Computed properties of BaSrMg6Ag4 (Pmmm)

BaSrMg6Ag4 was built from SrMg3Ag2 (P6/mmm) by making a 1 + 1 superlattice of Sr and Ba (11-20) planes (on the ordered crystal's own axes).

How was it computed?
r2SCAN: meta-GGA DFT (VASP), gave the structure
HSE06: hybrid DFT (VASP), at the r2SCAN geometry
PBEsol: plane-wave DFT (VASP), relaxed for itself
PET-OMat-S: machine-learned potential, relaxed for itself

Computing times, on virtual CPUs of a shared Intel Xeon server
Method | k-points | One run
r2SCAN (VASP) | 7×5×3 | not given
r2SCAN (GPAW) | 7×5×3 | 3.8 min on 8 CPUs
PBEsol (VASP) | 7×5×3 | not given
v2-sregTM (VASP) | 7×5×3 | not given
LAK (VASP) | 7×5×3 | not given
HSE06 (VASP) | 8×6×4 | not given
PET-OMat-S | n/a | under 1 s on 1 CPU
One run is the wall time to compute the 12-atom cell from scratch, at fixed geometry with those k-points, plus any analysis of its bands, orbitals and charges, which differs between methods. HSE06 (VASP) takes its exact exchange from every second k-point along each axis.

HSE06 tends to make a metal's bands too wide and its moments too large, so a GGA is often nearer to measurement. The density of states is a broadened average over interpolated bands, and can be 20% or more from the value at the Fermi level itself.

What does the calculation predict?
Method | Formation energy (eV/atom) | Volume per atom (Å³) | Bulk modulus (GPa) | Density of states within 0.4 eV of E_F (states/eV per atom)
r2SCAN | −0.191 | 24.72 | n/a | 0.52
HSE06 | n/a | n/a | n/a | 0.46
PBEsol | −0.203 | 24.03 | n/a | 0.54
PET-OMat-S | −0.224 | 25.41 | 36 | n/a

It has no band gap in r2SCAN. It has none in HSE06 either.

What is known of its stability?
At 0 K, PET-OMat-S finds no imaginary vibration in a supercell of 48 atoms.

Where are the atoms?
{"space_group": "Pmmm (No. 47)", "abc_angstrom": [4.619, 6.086, 10.555], "angles": [90, 90, 90], "sites": [["Mg", "4v", 0.5, 0.252, 0.2544], ["Mg", "1d", 0.5, 0, 0.5], ["Mg", "1f", 0.5, 0.5, 0], ["Ba", "1a", 0, 0, 0], ["Sr", "1g", 0, 0.5, 0.5], ["Ag", "2q", 0, 0, 0.3382], ["Ag", "2r", 0, 0.5, 0.1731]]}